Relaxed structures: Hf3Mo3C2N4

In Hf3Mo3C2N4, every Hf atom was replaced by Ti or Zr. Each began in the structure of Hf3Mo3C2N4, and the atoms and the lattice relaxed within its symmetry.

Hf3Mo3C2N4 (P3m1), unstable to distortion according to a learned potential, relaxed in r2SCAN (VASP):
{"group": "P3m1", "cell": {"a": 3.029, "c": 16.93}, "sites": [["C", "1b", "1/3", "2/3", 0.2556], ["C", "1c", "2/3", "1/3", 0.4203], ["Hf", "1a", 0, 0, 0.1678], ["Hf", "1a", 0, 0, 0.8294], ["Hf", "1a", 0, 0, 0.9993], ["Mo", "1a", 0, 0, 0.3344], ["Mo", "1a", 0, 0, 0.4985], ["Mo", "1a", 0, 0, 0.6621], ["N", "1b", "1/3", "2/3", 0.5847], ["N", "1b", "1/3", "2/3", 0.9167], ["N", "1c", "2/3", "1/3", 0.082], ["N", "1c", "2/3", "1/3", 0.7492]]}

Hf3Mo3C2N4 (P3m1), unstable to distortion according to a learned potential, relaxed in optB86b-vdW (VASP):
{"group": "P3m1", "cell": {"a": 3.005, "c": 17.099}, "sites": [["C", "1b", "1/3", "2/3", 0.2581], ["C", "1c", "2/3", "1/3", 0.4208], ["Hf", "1a", 0, 0, 0.1684], ["Hf", "1a", 0, 0, 0.829], ["Hf", "1a", 0, 0, 0.9991], ["Mo", "1a", 0, 0, 0.3361], ["Mo", "1a", 0, 0, 0.4994], ["Mo", "1a", 0, 0, 0.6622], ["N", "1b", "1/3", "2/3", 0.5836], ["N", "1b", "1/3", "2/3", 0.9155], ["N", "1c", "2/3", "1/3", 0.0827], ["N", "1c", "2/3", "1/3", 0.7451]]}

Hf3Mo3C2N4 (P3m1), unstable to distortion according to a learned potential, relaxed in PBE (CP2K):
{"group": "P3m1", "cell": {"a": 3.03, "c": 17.092}, "sites": [["C", "1b", "1/3", "2/3", 0.256], ["C", "1c", "2/3", "1/3", 0.4203], ["Hf", "1a", 0, 0, 0.1678], ["Hf", "1a", 0, 0, 0.8296], ["Hf", "1a", 0, 0, 0.9993], ["Mo", "1a", 0, 0, 0.3347], ["Mo", "1a", 0, 0, 0.4985], ["Mo", "1a", 0, 0, 0.6624], ["N", "1b", "1/3", "2/3", 0.5846], ["N", "1b", "1/3", "2/3", 0.9164], ["N", "1c", "2/3", "1/3", 0.0822], ["N", "1c", "2/3", "1/3", 0.7482]]}

Ti3Mo3C2N4 (P3m1), relaxed in LDA (GPAW):
{"group": "P3m1", "cell": {"a": 2.875, "c": 16.191}, "sites": [["C", "1b", "1/3", "2/3", 0.2433], ["C", "1c", "2/3", "1/3", 0.4161], ["Mo", "1a", 0, 0, 0.3269], ["Mo", "1a", 0, 0, 0.5], ["Mo", "1a", 0, 0, 0.6721], ["N", "1b", "1/3", "2/3", 0.5879], ["N", "1b", "1/3", "2/3", 0.9205], ["N", "1c", "2/3", "1/3", 0.0783], ["N", "1c", "2/3", "1/3", 0.7586], ["Ti", "1a", 0, 0, 0.1578], ["Ti", "1a", 0, 0, 0.839], ["Ti", "1a", 0, 0, 0.9994]]}

Ti3Mo3C2N4 (P3m1), relaxed in optB86b-vdW (VASP):
{"group": "P3m1", "cell": {"a": 2.914, "c": 16.377}, "sites": [["C", "1b", "1/3", "2/3", 0.2429], ["C", "1c", "2/3", "1/3", 0.4158], ["Mo", "1a", 0, 0, 0.3265], ["Mo", "1a", 0, 0, 0.4996], ["Mo", "1a", 0, 0, 0.6721], ["N", "1b", "1/3", "2/3", 0.5879], ["N", "1b", "1/3", "2/3", 0.9208], ["N", "1c", "2/3", "1/3", 0.0783], ["N", "1c", "2/3", "1/3", 0.7597], ["Ti", "1a", 0, 0, 0.1579], ["Ti", "1a", 0, 0, 0.8392], ["Ti", "1a", 0, 0, 0.9995]]}

Ti3Mo3C2N4 (P3m1), relaxed in PBE (CP2K):
{"group": "P3m1", "cell": {"a": 2.934, "c": 16.456}, "sites": [["C", "1b", "1/3", "2/3", 0.2425], ["C", "1c", "2/3", "1/3", 0.4156], ["Mo", "1a", 0, 0, 0.3261], ["Mo", "1a", 0, 0, 0.499], ["Mo", "1a", 0, 0, 0.6723], ["N", "1b", "1/3", "2/3", 0.5882], ["N", "1b", "1/3", "2/3", 0.921], ["N", "1c", "2/3", "1/3", 0.0782], ["N", "1c", "2/3", "1/3", 0.7604], ["Ti", "1a", 0, 0, 0.1579], ["Ti", "1a", 0, 0, 0.8394], ["Ti", "1a", 0, 0, 0.9995]]}

Zr3Mo3C2N4 (P3m1), unstable to distortion according to a learned potential, relaxed in LDA (GPAW):
{"group": "P3m1", "cell": {"a": 2.976, "c": 17.022}, "sites": [["C", "1b", "1/3", "2/3", 0.2621], ["C", "1c", "2/3", "1/3", 0.4221], ["Mo", "1a", 0, 0, 0.3383], ["Mo", "1a", 0, 0, 0.5004], ["Mo", "1a", 0, 0, 0.6615], ["N", "1b", "1/3", "2/3", 0.5825], ["N", "1b", "1/3", "2/3", 0.9142], ["N", "1c", "2/3", "1/3", 0.0832], ["N", "1c", "2/3", "1/3", 0.7396], ["Zr", "1a", 0, 0, 0.169], ["Zr", "1a", 0, 0, 0.8282], ["Zr", "1a", 0, 0, 0.9989]]}

Zr3Mo3C2N4 (P3m1), unstable to distortion according to a learned potential, relaxed in optB86b-vdW (VASP):
{"group": "P3m1", "cell": {"a": 3.021, "c": 17.234}, "sites": [["C", "1b", "1/3", "2/3", 0.2621], ["C", "1c", "2/3", "1/3", 0.4219], ["Mo", "1a", 0, 0, 0.3382], ["Mo", "1a", 0, 0, 0.4999], ["Mo", "1a", 0, 0, 0.6612], ["N", "1b", "1/3", "2/3", 0.5824], ["N", "1b", "1/3", "2/3", 0.9145], ["N", "1c", "2/3", "1/3", 0.0834], ["N", "1c", "2/3", "1/3", 0.7399], ["Zr", "1a", 0, 0, 0.1694], ["Zr", "1a", 0, 0, 0.8281], ["Zr", "1a", 0, 0, 0.999]]}

Zr3Mo3C2N4 (P3m1), unstable to distortion according to a learned potential, relaxed in PBE (CP2K):
{"group": "P3m1", "cell": {"a": 3.048, "c": 17.323}, "sites": [["C", "1b", "1/3", "2/3", 0.2622], ["C", "1c", "2/3", "1/3", 0.4219], ["Mo", "1a", 0, 0, 0.3379], ["Mo", "1a", 0, 0, 0.4993], ["Mo", "1a", 0, 0, 0.6611], ["N", "1b", "1/3", "2/3", 0.5826], ["N", "1b", "1/3", "2/3", 0.9145], ["N", "1c", "2/3", "1/3", 0.0836], ["N", "1c", "2/3", "1/3", 0.7399], ["Zr", "1a", 0, 0, 0.1696], ["Zr", "1a", 0, 0, 0.8281], ["Zr", "1a", 0, 0, 0.9992]]}

Ti3Mo3C2N4 (P3m1), held on the lattice of Hf3Mo3C2N4, relaxed in r2SCAN (VASP):
{"group": "P3m1", "cell": {"a": 3.029, "c": 16.93}, "sites": [["C", "1b", "1/3", "2/3", 0.2439], ["C", "1c", "2/3", "1/3", 0.4171], ["Mo", "1a", 0, 0, 0.3252], ["Mo", "1a", 0, 0, 0.497], ["Mo", "1a", 0, 0, 0.67], ["N", "1b", "1/3", "2/3", 0.5902], ["N", "1b", "1/3", "2/3", 0.9217], ["N", "1c", "2/3", "1/3", 0.0784], ["N", "1c", "2/3", "1/3", 0.7627], ["Ti", "1a", 0, 0, 0.1579], ["Ti", "1a", 0, 0, 0.8373], ["Ti", "1a", 0, 0, 0.9986]]}

Ti3Mo3C2N4 (P3m1), held on the lattice of Hf3Mo3C2N4, relaxed in LDA (GPAW):
{"group": "P3m1", "cell": {"a": 2.964, "c": 16.93}, "sites": [["C", "1b", "1/3", "2/3", 0.2458], ["C", "1c", "2/3", "1/3", 0.4177], ["Mo", "1a", 0, 0, 0.3272], ["Mo", "1a", 0, 0, 0.4989], ["Mo", "1a", 0, 0, 0.6707], ["N", "1b", "1/3", "2/3", 0.5888], ["N", "1b", "1/3", "2/3", 0.9203], ["N", "1c", "2/3", "1/3", 0.0785], ["N", "1c", "2/3", "1/3", 0.7573], ["Ti", "1a", 0, 0, 0.1581], ["Ti", "1a", 0, 0, 0.8376], ["Ti", "1a", 0, 0, 0.9989]]}

Ti3Mo3C2N4 (P3m1), held on the lattice of Hf3Mo3C2N4, relaxed in optB86b-vdW (VASP):
{"group": "P3m1", "cell": {"a": 3.005, "c": 17.099}, "sites": [["C", "1b", "1/3", "2/3", 0.245], ["C", "1c", "2/3", "1/3", 0.4172], ["Mo", "1a", 0, 0, 0.3265], ["Mo", "1a", 0, 0, 0.4981], ["Mo", "1a", 0, 0, 0.6706], ["N", "1b", "1/3", "2/3", 0.5891], ["N", "1b", "1/3", "2/3", 0.921], ["N", "1c", "2/3", "1/3", 0.0785], ["N", "1c", "2/3", "1/3", 0.7592], ["Ti", "1a", 0, 0, 0.1581], ["Ti", "1a", 0, 0, 0.8377], ["Ti", "1a", 0, 0, 0.999]]}

Ti3Mo3C2N4 (P3m1), held on the lattice of Hf3Mo3C2N4, relaxed in PBE (CP2K):
{"group": "P3m1", "cell": {"a": 3.031, "c": 17.09}, "sites": [["C", "1b", "1/3", "2/3", 0.2443], ["C", "1c", "2/3", "1/3", 0.417], ["Mo", "1a", 0, 0, 0.3256], ["Mo", "1a", 0, 0, 0.497], ["Mo", "1a", 0, 0, 0.6704], ["N", "1b", "1/3", "2/3", 0.59], ["N", "1b", "1/3", "2/3", 0.9216], ["N", "1c", "2/3", "1/3", 0.0786], ["N", "1c", "2/3", "1/3", 0.7607], ["Ti", "1a", 0, 0, 0.158], ["Ti", "1a", 0, 0, 0.8378], ["Ti", "1a", 0, 0, 0.999]]}
